Monoclinic Ti3GeTe8 from first principles

Ti3GeTe8 was modelled from GeO2 (Pbcn) by replacing O by Te, then replacing 75% of the Ge by Ti in an ordered pattern.

Method
Structure relaxed by r2SCAN in a DFT program. Relaxed separately: the hybrid HSE06, PBEsol and the machine-learned potential MACE-MPA-0.

Computing times, on virtual CPUs of a shared AMD EPYC server
Method | k-points | One run
r2SCAN | 6×4×4 | 97 s on 2 CPUs
PBEsol | 6×4×4 | 1.8 min on 1 CPU
r2SCAN+SOC | 6×4×4 | 3.2 min on 6 CPUs
HSE06 | 6×4×4 | 2 min on 8 CPUs
MACE-MPA-0 | n/a | under 1 s on 1 CPU
One run is the wall time to compute the 12-atom cell from scratch, at fixed geometry with those k-points, plus any analysis of its bands, orbitals and charges, which differs between methods.

HSE06 tends to make a metal's bands too wide and its moments too large, so a GGA is often nearer to measurement. The density of states is a broadened average over interpolated bands, and can be 20% or more from the value at the Fermi level itself.

Structure
The crystal is monoclinic (P2). Its primitive cell in POSCAR format:
Ti3GeTe8
1.0
6.0574 -0.0027 0
0 0 -8.0102
-0.0057 6.9708 0
Te Ti Ge
8 3 1
Direct
0.2722 0.1259 0.061
0.7313 0.8871 0.9124
0.2385 0.3807 0.5742
0.7664 0.6015 0.436
0.7615 0.3807 0.9258
0.2336 0.6015 0.064
0.7278 0.1259 0.439
0.2687 0.8871 0.5876
0 0.1175 0.75
0.5 0.3864 0.25
0.5 0.6191 0.75
0 0.8866 0.25

Properties
Property | r2SCAN | HSE06 | PBEsol | MACE-MPA-0
Formation energy (eV/atom) | −0.495 | −0.472 | −0.436 | −0.454
Volume per atom (Å³) | 28.19 | 27.62 | 26.73 | 27.90
Bulk modulus (GPa) | n/a | n/a | 56 | 45
Density of states within 0.4 eV of E_F (states/eV per atom) | 0.58 | 0.47 | 0.64 | n/a
Shear modulus (GPa) | n/a | n/a | 22 | 20
Debye temperature from elasticity (K) | n/a | n/a | 207 | 199

It has no band gap in r2SCAN, and the states at the Fermi level are mainly Te p and Ti d. It has none in HSE06 either.

Stability
At 0 K, r2SCAN finds no imaginary vibration at the zone centre.